Relaxed structures: HfPdZn2

In HfPdZn2, every Pd atom was replaced by Cu, Ag or Au. Each began in the structure of HfPdZn2, and the atoms and the lattice relaxed within its symmetry.

HfPdZn2 (F-43m), relaxed in optB86b-vdW (VASP):
{"group": "F-43m", "cell": {"a": 6.329}, "sites": [["Hf", "4a", 0, 0, 0], ["Pd", "4c", 0.25, 0.25, 0.25], ["Zn", "4b", 0, 0, 0.5], ["Zn", "4d", 0.25, 0.25, 0.75]]}

HfPdZn2 (F-43m), relaxed in rSCAN (VASP):
{"group": "F-43m", "cell": {"a": 6.316}, "sites": [["Hf", "4a", 0, 0, 0], ["Pd", "4c", 0.25, 0.25, 0.25], ["Zn", "4b", 0, 0, 0.5], ["Zn", "4d", 0.25, 0.25, 0.75]]}

HfPdZn2 (F-43m), relaxed in TM (VASP):
{"group": "F-43m", "cell": {"a": 6.28}, "sites": [["Hf", "4a", 0, 0, 0], ["Pd", "4c", 0.25, 0.25, 0.25], ["Zn", "4b", 0, 0, 0.5], ["Zn", "4d", 0.25, 0.25, 0.75]]}

HfPdZn2 (F-43m), relaxed in HSE06 (our DFT code):
{"group": "F-43m", "cell": {"a": 6.358}, "sites": [["Hf", "4a", 0, 0, 0], ["Pd", "4c", 0.25, 0.25, 0.25], ["Zn", "4b", 0, 0, 0.5], ["Zn", "4d", 0.25, 0.25, 0.75]]}

HfPdZn2 (F-43m), relaxed in HSE12 (our DFT code):
{"group": "F-43m", "cell": {"a": 6.354}, "sites": [["Hf", "4a", 0, 0, 0], ["Pd", "4c", 0.25, 0.25, 0.25], ["Zn", "4b", 0, 0, 0.5], ["Zn", "4d", 0.25, 0.25, 0.75]]}

HfCuZn2 (F-43m), relaxed in PBEsol (our DFT code):
{"group": "F-43m", "cell": {"a": 6.171}, "sites": [["Cu", "4c", 0.25, 0.25, 0.25], ["Hf", "4a", 0, 0, 0], ["Zn", "4b", 0, 0, 0.5], ["Zn", "4d", 0.25, 0.25, 0.75]]}

HfCuZn2 (F-43m), relaxed in optB86b-vdW (VASP):
{"group": "F-43m", "cell": {"a": 6.217}, "sites": [["Cu", "4c", 0.25, 0.25, 0.25], ["Hf", "4a", 0, 0, 0], ["Zn", "4b", 0, 0, 0.5], ["Zn", "4d", 0.25, 0.25, 0.75]]}

HfCuZn2 (F-43m), relaxed in rSCAN (VASP):
{"group": "F-43m", "cell": {"a": 6.194}, "sites": [["Cu", "4c", 0.25, 0.25, 0.25], ["Hf", "4a", 0, 0, 0], ["Zn", "4b", 0, 0, 0.5], ["Zn", "4d", 0.25, 0.25, 0.75]]}

HfCuZn2 (F-43m), relaxed in TM (VASP):
{"group": "F-43m", "cell": {"a": 6.162}, "sites": [["Cu", "4c", 0.25, 0.25, 0.25], ["Hf", "4a", 0, 0, 0], ["Zn", "4b", 0, 0, 0.5], ["Zn", "4d", 0.25, 0.25, 0.75]]}

HfCuZn2 (F-43m), relaxed in HSE06 (our DFT code):
{"group": "F-43m", "cell": {"a": 6.264}, "sites": [["Cu", "4c", 0.25, 0.25, 0.25], ["Hf", "4a", 0, 0, 0], ["Zn", "4b", 0, 0, 0.5], ["Zn", "4d", 0.25, 0.25, 0.75]]}

HfCuZn2 (F-43m), relaxed in HSE12 (our DFT code):
{"group": "F-43m", "cell": {"a": 6.262}, "sites": [["Cu", "4c", 0.25, 0.25, 0.25], ["Hf", "4a", 0, 0, 0], ["Zn", "4b", 0, 0, 0.5], ["Zn", "4d", 0.25, 0.25, 0.75]]}

HfAgZn2 (F-43m), relaxed in PBEsol (our DFT code):
{"group": "F-43m", "cell": {"a": 6.38}, "sites": [["Ag", "4c", 0.25, 0.25, 0.25], ["Hf", "4a", 0, 0, 0], ["Zn", "4b", 0, 0, 0.5], ["Zn", "4d", 0.25, 0.25, 0.75]]}

HfAgZn2 (F-43m), relaxed in optB86b-vdW (VASP):
{"group": "F-43m", "cell": {"a": 6.424}, "sites": [["Ag", "4c", 0.25, 0.25, 0.25], ["Hf", "4a", 0, 0, 0], ["Zn", "4b", 0, 0, 0.5], ["Zn", "4d", 0.25, 0.25, 0.75]]}

HfAgZn2 (F-43m), relaxed in rSCAN (VASP):
{"group": "F-43m", "cell": {"a": 6.413}, "sites": [["Ag", "4c", 0.25, 0.25, 0.25], ["Hf", "4a", 0, 0, 0], ["Zn", "4b", 0, 0, 0.5], ["Zn", "4d", 0.25, 0.25, 0.75]]}

HfAgZn2 (F-43m), relaxed in TM (VASP):
{"group": "F-43m", "cell": {"a": 6.374}, "sites": [["Ag", "4c", 0.25, 0.25, 0.25], ["Hf", "4a", 0, 0, 0], ["Zn", "4b", 0, 0, 0.5], ["Zn", "4d", 0.25, 0.25, 0.75]]}

HfAgZn2 (F-43m), relaxed in HSE06 (our DFT code):
{"group": "F-43m", "cell": {"a": 6.471}, "sites": [["Ag", "4c", 0.25, 0.25, 0.25], ["Hf", "4a", 0, 0, 0], ["Zn", "4b", 0, 0, 0.5], ["Zn", "4d", 0.25, 0.25, 0.75]]}

HfAgZn2 (F-43m), relaxed in HSE12 (our DFT code):
{"group": "F-43m", "cell": {"a": 6.468}, "sites": [["Ag", "4c", 0.25, 0.25, 0.25], ["Hf", "4a", 0, 0, 0], ["Zn", "4b", 0, 0, 0.5], ["Zn", "4d", 0.25, 0.25, 0.75]]}

HfAuZn2 (F-43m), relaxed in r2SCAN (our DFT code):
{"group": "F-43m", "cell": {"a": 6.432}, "sites": [["Au", "4c", 0.25, 0.25, 0.25], ["Hf", "4a", 0, 0, 0], ["Zn", "4b", 0, 0, 0.5], ["Zn", "4d", 0.25, 0.25, 0.75]]}

HfAuZn2 (F-43m), relaxed in PBEsol (our DFT code):
{"group": "F-43m", "cell": {"a": 6.396}, "sites": [["Au", "4c", 0.25, 0.25, 0.25], ["Hf", "4a", 0, 0, 0], ["Zn", "4b", 0, 0, 0.5], ["Zn", "4d", 0.25, 0.25, 0.75]]}

HfAuZn2 (F-43m), relaxed in optB86b-vdW (VASP):
{"group": "F-43m", "cell": {"a": 6.439}, "sites": [["Au", "4c", 0.25, 0.25, 0.25], ["Hf", "4a", 0, 0, 0], ["Zn", "4b", 0, 0, 0.5], ["Zn", "4d", 0.25, 0.25, 0.75]]}

HfAuZn2 (F-43m), relaxed in rSCAN (VASP):
{"group": "F-43m", "cell": {"a": 6.425}, "sites": [["Au", "4c", 0.25, 0.25, 0.25], ["Hf", "4a", 0, 0, 0], ["Zn", "4b", 0, 0, 0.5], ["Zn", "4d", 0.25, 0.25, 0.75]]}

HfAuZn2 (F-43m), relaxed in TM (VASP):
{"group": "F-43m", "cell": {"a": 6.385}, "sites": [["Au", "4c", 0.25, 0.25, 0.25], ["Hf", "4a", 0, 0, 0], ["Zn", "4b", 0, 0, 0.5], ["Zn", "4d", 0.25, 0.25, 0.75]]}

HfAuZn2 (F-43m), relaxed in HSE06 (our DFT code):
{"group": "F-43m", "cell": {"a": 6.471}, "sites": [["Au", "4c", 0.25, 0.25, 0.25], ["Hf", "4a", 0, 0, 0], ["Zn", "4b", 0, 0, 0.5], ["Zn", "4d", 0.25, 0.25, 0.75]]}

HfAuZn2 (F-43m), relaxed in HSE12 (our DFT code):
{"group": "F-43m", "cell": {"a": 6.467}, "sites": [["Au", "4c", 0.25, 0.25, 0.25], ["Hf", "4a", 0, 0, 0], ["Zn", "4b", 0, 0, 0.5], ["Zn", "4d", 0.25, 0.25, 0.75]]}

HfAuZn2 (F-43m), held on the lattice of HfPdZn2, relaxed in r2SCAN (our DFT code):
{"group": "F-43m", "cell": {"a": 6.321}, "sites": [["Au", "4c", 0.25, 0.25, 0.25], ["Hf", "4a", 0, 0, 0], ["Zn", "4b", 0, 0, 0.5], ["Zn", "4d", 0.25, 0.25, 0.75]]}

HfAuZn2 (F-43m), held on the lattice of HfPdZn2, relaxed in PBEsol (our DFT code):
{"group": "F-43m", "cell": {"a": 6.286}, "sites": [["Au", "4c", 0.25, 0.25, 0.25], ["Hf", "4a", 0, 0, 0], ["Zn", "4b", 0, 0, 0.5], ["Zn", "4d", 0.25, 0.25, 0.75]]}

HfAuZn2 (F-43m), held on the lattice of HfPdZn2, relaxed in optB86b-vdW (VASP):
{"group": "F-43m", "cell": {"a": 6.329}, "sites": [["Au", "4c", 0.25, 0.25, 0.25], ["Hf", "4a", 0, 0, 0], ["Zn", "4b", 0, 0, 0.5], ["Zn", "4d", 0.25, 0.25, 0.75]]}

HfAuZn2 (F-43m), held on the lattice of HfPdZn2, relaxed in rSCAN (VASP):
{"group": "F-43m", "cell": {"a": 6.315}, "sites": [["Au", "4c", 0.25, 0.25, 0.25], ["Hf", "4a", 0, 0, 0], ["Zn", "4b", 0, 0, 0.5], ["Zn", "4d", 0.25, 0.25, 0.75]]}

HfAuZn2 (F-43m), held on the lattice of HfPdZn2, relaxed in TM (VASP):
{"group": "F-43m", "cell": {"a": 6.281}, "sites": [["Au", "4c", 0.25, 0.25, 0.25], ["Hf", "4a", 0, 0, 0], ["Zn", "4b", 0, 0, 0.5], ["Zn", "4d", 0.25, 0.25, 0.75]]}

HfAuZn2 (F-43m), held on the lattice of HfPdZn2, relaxed in HSE06 (our DFT code):
{"group": "F-43m", "cell": {"a": 6.358}, "sites": [["Au", "4c", 0.25, 0.25, 0.25], ["Hf", "4a", 0, 0, 0], ["Zn", "4b", 0, 0, 0.5], ["Zn", "4d", 0.25, 0.25, 0.75]]}

HfAuZn2 (F-43m), held on the lattice of HfPdZn2, relaxed in HSE12 (our DFT code):
{"group": "F-43m", "cell": {"a": 6.354}, "sites": [["Au", "4c", 0.25, 0.25, 0.25], ["Hf", "4a", 0, 0, 0], ["Zn", "4b", 0, 0, 0.5], ["Zn", "4d", 0.25, 0.25, 0.75]]}
